Relaxed structures: In2Te5

In a sheet of In2Te5, a fraction x of the Te atoms was replaced by Se. Every composition used one cell of 7 atoms with 5 of these sites, and the atoms and the in-plane lattice relaxed.

A sheet of In2Te5, relaxed in PBEsol (GPAW):
7
Lattice="4.2884 0 0 -2.1442 8.1058 0 0 0 17.1665" pbc="T T F"
Te -0.017 3.672 6.571
Te 2.127 7.993 6.901
In -0.017 6.245 7.495
Te 2.127 3.17 8.625
In -0.017 0.095 9.754
Te -0.017 6.452 10.348
Te -0.017 2.668 10.678

A sheet of In2Se5, unstable to distortion according to a learned potential, relaxed in PBEsol (GPAW):
7
Lattice="3.9212 0 0 -1.9606 7.6284 0 0 0 16.8411" pbc="T T F"
Se -0.016 3.373 6.635
Se 1.945 7.409 6.794
In -0.016 5.783 7.402
Se 1.945 2.983 8.421
In -0.016 0.183 9.439
Se -0.016 6.185 10.047
Se -0.016 2.594 10.206
